Relaxed structures: W4SeS7

Sheets with different numbers of (0001) layers were taken from layered W4SeS7, stacked as in the bulk. Each sheet stands free in vacuum, and its atoms and in-plane lattice relaxed.

A sheet of W4SeS7 (R3m), 1 layer, relaxed in PBE+D3(BJ):
12
Lattice="6.347 0 0 -3.1735 5.4967 0 0 0 16.2988" pbc="T T F"
Se 3.173 3.664 6.487
S 1.586 0.917 6.661
S 4.761 0.917 6.661
S 0 3.663 6.661
W 0 1.832 8.23
W 3.174 1.82 8.229
W -1.576 4.587 8.229
W 1.576 4.587 8.229
S 1.585 0.917 9.805
S 4.762 0.917 9.805
S 0 3.663 9.805
S 3.173 3.664 9.777

A sheet of W4SeS7 (R3m), 2 layers, relaxed in PBE+D3(BJ):
24
Lattice="6.3452 0 0 -3.1726 5.4951 0 0 0 22.3968" pbc="T T F"
Se 3.173 3.663 6.482
S 1.588 0.915 6.651
S 4.757 0.915 6.651
S 0 3.665 6.651
W 0 1.832 8.215
W 3.173 1.82 8.223
W -1.576 4.585 8.223
W 1.576 4.585 8.223
S 1.58 0.92 9.791
S 4.766 0.92 9.791
S 0 3.656 9.791
S 3.173 3.663 9.771
Se 3.173 0 12.604
S -1.587 2.748 12.768
S 1.587 2.748 12.768
S -3.173 5.494 12.768
W 1.575 0.923 14.336
W 4.771 0.923 14.336
W 0 3.65 14.336
W 3.173 3.663 14.336
S 3.173 0 15.884
S 1.588 2.749 15.911
S 4.757 2.749 15.911
S 3.173 5.493 15.911
